Relaxed structures: Pb3Sn3Se2Te4

In Pb3Sn3Se2Te4, every Pb atom was replaced by Mg or Zn. Each began in the structure of Pb3Sn3Se2Te4, and the atoms and the lattice relaxed within its symmetry.

Pb3Sn3Se2Te4 (C2/m), relaxed in PBEsol (VASP):
{"group": "C2/m", "cell": {"a": 19.314, "b": 4.42, "c": 8.852, "beta": 103.64}, "sites": [["Pb", "2c", 0, 0, 0.5], ["Pb", "4i", 0.1724, 0.5, 0.8467], ["Se", "4i", 0.1615, 0, 0.0889], ["Sn", "2a", 0, 0, 0], ["Sn", "4i", 0.1657, 0.5, 0.3177], ["Te", "4i", 0.0028, 0.5, 0.7563], ["Te", "4i", 0.1696, 0, 0.5807]]}
